Relaxed structures: In4Ga4SSe7

A uniaxial stress strained In4Ga4SSe7 along [010]. Positive strain is tensile. Indices refer to the conventional cell of the ordered crystal (Pm). On the hexagonal axes of the simpler crystal in which S and Se aren't told apart, [010] is of the type <11-20>. The atoms and the rest of the lattice relaxed, so that the only stress is the imposed one.

In4Ga4SSe7 (Pm), relaxed in r2SCAN+D3(BJ) (VASP):
{"group": "Pm", "cell": {"a": 6.676, "b": 3.859, "c": 16.517, "beta": 90.03}, "sites": [["Ga", "1a", 0.334, 0, 0.6636], ["Ga", "1a", 0.673, 0, 0.3376], ["Ga", "1b", 0.1604, 0.5, 0.3376], ["Ga", "1b", 0.8333, 0.5, 0.6638], ["In", "1a", 0.3333, 0, 0.8217], ["In", "1a", 0.6682, 0, 0.1792], ["In", "1b", 0.1649, 0.5, 0.1795], ["In", "1b", 0.8329, 0.5, 0.8219], ["S", "1b", 0.8338, 0.5, 0.3964], ["Se", "1a", 0.3332, 0, 0.4041], ["Se", "1a", 0.3333, 0, 0.0983], ["Se", "1a", 0.6666, 0, 0.9039], ["Se", "1a", 0.6674, 0, 0.5958], ["Se", "1b", 0.1665, 0.5, 0.5962], ["Se", "1b", 0.1669, 0.5, 0.9036], ["Se", "1b", 0.8325, 0.5, 0.0967]]}

In4Ga4SSe7 (Pm), -2.4% uniaxial strain along [010], relaxed in r2SCAN+D3(BJ) (VASP):
{"group": "Pm", "cell": {"a": 6.72, "b": 3.767, "c": 16.605, "beta": 90.03}, "sites": [["Ga", "1a", 0.3315, 0, 0.6643], ["Ga", "1a", 0.6748, 0, 0.3372], ["Ga", "1b", 0.1626, 0.5, 0.3367], ["Ga", "1b", 0.831, 0.5, 0.6644], ["In", "1a", 0.3332, 0, 0.8214], ["In", "1a", 0.6688, 0, 0.1797], ["In", "1b", 0.1656, 0.5, 0.1796], ["In", "1b", 0.8328, 0.5, 0.8215], ["S", "1b", 0.838, 0.5, 0.3964], ["Se", "1a", 0.3372, 0, 0.404], ["Se", "1a", 0.3386, 0, 0.0977], ["Se", "1a", 0.6621, 0, 0.9042], ["Se", "1a", 0.6624, 0, 0.596], ["Se", "1b", 0.1616, 0.5, 0.5963], ["Se", "1b", 0.1623, 0.5, 0.904], ["Se", "1b", 0.8375, 0.5, 0.0963]]}

In4Ga4SSe7 (Pm), -2.4% uniaxial strain along [010], relaxed in PBE+D3(BJ) (VASP):
{"group": "Pm", "cell": {"a": 6.741, "b": 3.78, "c": 16.433, "beta": 90.01}, "sites": [["Ga", "1a", 0.3315, 0, 0.6633], ["Ga", "1a", 0.6752, 0, 0.3382], ["Ga", "1b", 0.1626, 0.5, 0.3378], ["Ga", "1b", 0.8308, 0.5, 0.6634], ["In", "1a", 0.3331, 0, 0.8227], ["In", "1a", 0.669, 0, 0.1784], ["In", "1b", 0.1655, 0.5, 0.1783], ["In", "1b", 0.8326, 0.5, 0.8229], ["S", "1b", 0.8382, 0.5, 0.3992], ["Se", "1a", 0.3376, 0, 0.4071], ["Se", "1a", 0.3388, 0, 0.0943], ["Se", "1a", 0.6619, 0, 0.9079], ["Se", "1a", 0.6623, 0, 0.5928], ["Se", "1b", 0.1614, 0.5, 0.5932], ["Se", "1b", 0.162, 0.5, 0.9077], ["Se", "1b", 0.8376, 0.5, 0.0927]]}

In4Ga4SSe7 (Pm), -1.2% uniaxial strain along [010], relaxed in r2SCAN+D3(BJ) (VASP):
{"group": "Pm", "cell": {"a": 6.698, "b": 3.813, "c": 16.563, "beta": 90.05}, "sites": [["Ga", "1a", 0.3325, 0, 0.664], ["Ga", "1a", 0.6739, 0, 0.3374], ["Ga", "1b", 0.1616, 0.5, 0.3372], ["Ga", "1b", 0.8321, 0.5, 0.6642], ["In", "1a", 0.3334, 0, 0.8215], ["In", "1a", 0.6684, 0, 0.1794], ["In", "1b", 0.1652, 0.5, 0.1796], ["In", "1b", 0.833, 0.5, 0.8217], ["S", "1b", 0.836, 0.5, 0.3964], ["Se", "1a", 0.3353, 0, 0.4041], ["Se", "1a", 0.3357, 0, 0.098], ["Se", "1a", 0.6646, 0, 0.904], ["Se", "1a", 0.6648, 0, 0.5959], ["Se", "1b", 0.1639, 0.5, 0.5963], ["Se", "1b", 0.1648, 0.5, 0.9038], ["Se", "1b", 0.8349, 0.5, 0.0965]]}

In4Ga4SSe7 (Pm), -1.2% uniaxial strain along [010], relaxed in PBE+D3(BJ) (VASP):
{"group": "Pm", "cell": {"a": 6.721, "b": 3.827, "c": 16.394, "beta": 90.01}, "sites": [["Ga", "1a", 0.3333, 0, 0.6632], ["Ga", "1a", 0.6733, 0, 0.3383], ["Ga", "1b", 0.1606, 0.5, 0.338], ["Ga", "1b", 0.8325, 0.5, 0.6632], ["In", "1a", 0.334, 0, 0.823], ["In", "1a", 0.6683, 0, 0.1781], ["In", "1b", 0.1646, 0.5, 0.1781], ["In", "1b", 0.8334, 0.5, 0.8231], ["S", "1b", 0.8352, 0.5, 0.3991], ["Se", "1a", 0.3346, 0, 0.407], ["Se", "1a", 0.3357, 0, 0.0945], ["Se", "1a", 0.665, 0, 0.9078], ["Se", "1a", 0.6654, 0, 0.5928], ["Se", "1b", 0.1645, 0.5, 0.5934], ["Se", "1b", 0.165, 0.5, 0.9075], ["Se", "1b", 0.8346, 0.5, 0.0928]]}

In4Ga4SSe7 (Pm), +1.2% uniaxial strain along [010], relaxed in r2SCAN+D3(BJ) (VASP):
{"group": "Pm", "cell": {"a": 6.655, "b": 3.906, "c": 16.474, "beta": 90.01}, "sites": [["Ga", "1a", 0.3352, 0, 0.3365], ["Ga", "1a", 0.6713, 0, 0.6622], ["Ga", "1b", 0.1584, 0.5, 0.6623], ["Ga", "1b", 0.8347, 0.5, 0.3364], ["In", "1a", 0.334, 0, 0.178], ["In", "1a", 0.668, 0, 0.8211], ["In", "1b", 0.1646, 0.5, 0.8207], ["In", "1b", 0.8336, 0.5, 0.1779], ["S", "1b", 0.8309, 0.5, 0.6038], ["Se", "1a", 0.3303, 0, 0.5961], ["Se", "1a", 0.331, 0, 0.9016], ["Se", "1a", 0.6694, 0, 0.0962], ["Se", "1a", 0.6699, 0, 0.404], ["Se", "1b", 0.1692, 0.5, 0.4036], ["Se", "1b", 0.1695, 0.5, 0.0964], ["Se", "1b", 0.8302, 0.5, 0.9033]]}

In4Ga4SSe7 (Pm), +1.2% uniaxial strain along [010], relaxed in PBE+D3(BJ) (VASP):
{"group": "Pm", "cell": {"a": 6.679, "b": 3.919, "c": 16.309, "beta": 90.02}, "sites": [["Ga", "1a", 0.3343, 0, 0.3373], ["Ga", "1a", 0.6717, 0, 0.6613], ["Ga", "1b", 0.1588, 0.5, 0.6615], ["Ga", "1b", 0.8334, 0.5, 0.3373], ["In", "1a", 0.3333, 0, 0.1765], ["In", "1a", 0.6695, 0, 0.8224], ["In", "1b", 0.1658, 0.5, 0.8222], ["In", "1b", 0.8327, 0.5, 0.1764], ["S", "1b", 0.8314, 0.5, 0.6012], ["Se", "1a", 0.3306, 0, 0.5931], ["Se", "1a", 0.3325, 0, 0.9052], ["Se", "1a", 0.6687, 0, 0.0925], ["Se", "1a", 0.669, 0, 0.4071], ["Se", "1b", 0.1683, 0.5, 0.4065], ["Se", "1b", 0.1686, 0.5, 0.0927], ["Se", "1b", 0.8314, 0.5, 0.9069]]}

In4Ga4SSe7 (Pm), +2.4% uniaxial strain along [010], relaxed in r2SCAN+D3(BJ) (VASP):
{"group": "Pm", "cell": {"a": 6.632, "b": 3.952, "c": 16.427, "beta": 90.0}, "sites": [["Ga", "1a", 0.3367, 0, 0.3367], ["Ga", "1a", 0.6675, 0, 0.662], ["Ga", "1b", 0.1554, 0.5, 0.662], ["Ga", "1b", 0.836, 0.5, 0.3367], ["In", "1a", 0.3364, 0, 0.1777], ["In", "1a", 0.6671, 0, 0.8213], ["In", "1b", 0.164, 0.5, 0.821], ["In", "1b", 0.8359, 0.5, 0.1776], ["S", "1b", 0.8269, 0.5, 0.604], ["Se", "1a", 0.326, 0, 0.596], ["Se", "1a", 0.328, 0, 0.9015], ["Se", "1a", 0.6728, 0, 0.4041], ["Se", "1a", 0.674, 0, 0.0963], ["Se", "1b", 0.172, 0.5, 0.4035], ["Se", "1b", 0.174, 0.5, 0.0965], ["Se", "1b", 0.8272, 0.5, 0.9031]]}

In4Ga4SSe7 (Pm), +2.4% uniaxial strain along [010], relaxed in PBE+D3(BJ) (VASP):
{"group": "Pm", "cell": {"a": 6.657, "b": 3.966, "c": 16.268, "beta": 90.03}, "sites": [["Ga", "1a", 0.3376, 0, 0.3374], ["Ga", "1a", 0.6682, 0, 0.6611], ["Ga", "1b", 0.1554, 0.5, 0.6613], ["Ga", "1b", 0.8366, 0.5, 0.3375], ["In", "1a", 0.3358, 0, 0.1761], ["In", "1a", 0.6672, 0, 0.8227], ["In", "1b", 0.1635, 0.5, 0.8225], ["In", "1b", 0.8351, 0.5, 0.1762], ["S", "1b", 0.827, 0.5, 0.6014], ["Se", "1a", 0.3261, 0, 0.5932], ["Se", "1a", 0.3279, 0, 0.905], ["Se", "1a", 0.6733, 0, 0.0926], ["Se", "1a", 0.6735, 0, 0.407], ["Se", "1b", 0.1729, 0.5, 0.4063], ["Se", "1b", 0.1731, 0.5, 0.0928], ["Se", "1b", 0.8269, 0.5, 0.9068]]}

In4Ga4SSe7 (Pm), +2.4% uniaxial strain along [010], other dimensions held, relaxed in r2SCAN+D3(BJ) (VASP):
{"group": "Pm", "cell": {"a": 6.676, "b": 3.952, "c": 16.519, "beta": 90.04}, "sites": [["Ga", "1a", 0.3355, 0, 0.6636], ["Ga", "1a", 0.6694, 0, 0.3376], ["Ga", "1b", 0.1568, 0.5, 0.3376], ["Ga", "1b", 0.8349, 0.5, 0.6637], ["In", "1a", 0.3356, 0, 0.822], ["In", "1a", 0.6676, 0, 0.1789], ["In", "1b", 0.1644, 0.5, 0.1793], ["In", "1b", 0.8351, 0.5, 0.8221], ["S", "1b", 0.8291, 0.5, 0.3951], ["Se", "1a", 0.3283, 0, 0.403], ["Se", "1a", 0.3293, 0, 0.0995], ["Se", "1a", 0.6708, 0, 0.5969], ["Se", "1a", 0.6722, 0, 0.9027], ["Se", "1b", 0.1701, 0.5, 0.5974], ["Se", "1b", 0.1723, 0.5, 0.9024], ["Se", "1b", 0.8286, 0.5, 0.0979]]}

In4Ga4SSe7 (Pm), +2.4% uniaxial strain along [010], other dimensions held, relaxed in PBE+D3(BJ) (VASP):
{"group": "Pm", "cell": {"a": 6.7, "b": 3.966, "c": 16.353, "beta": 90.0}, "sites": [["Ga", "1a", 0.3367, 0, 0.6631], ["Ga", "1a", 0.6694, 0, 0.3384], ["Ga", "1b", 0.1566, 0.5, 0.3383], ["Ga", "1b", 0.8358, 0.5, 0.663], ["In", "1a", 0.3351, 0, 0.8238], ["In", "1a", 0.6674, 0, 0.1773], ["In", "1b", 0.1639, 0.5, 0.1777], ["In", "1b", 0.8345, 0.5, 0.8237], ["S", "1b", 0.8288, 0.5, 0.3976], ["Se", "1a", 0.3279, 0, 0.4058], ["Se", "1a", 0.3291, 0, 0.0958], ["Se", "1a", 0.6718, 0, 0.9065], ["Se", "1a", 0.6719, 0, 0.594], ["Se", "1b", 0.1713, 0.5, 0.5947], ["Se", "1b", 0.1717, 0.5, 0.9063], ["Se", "1b", 0.8282, 0.5, 0.0941]]}
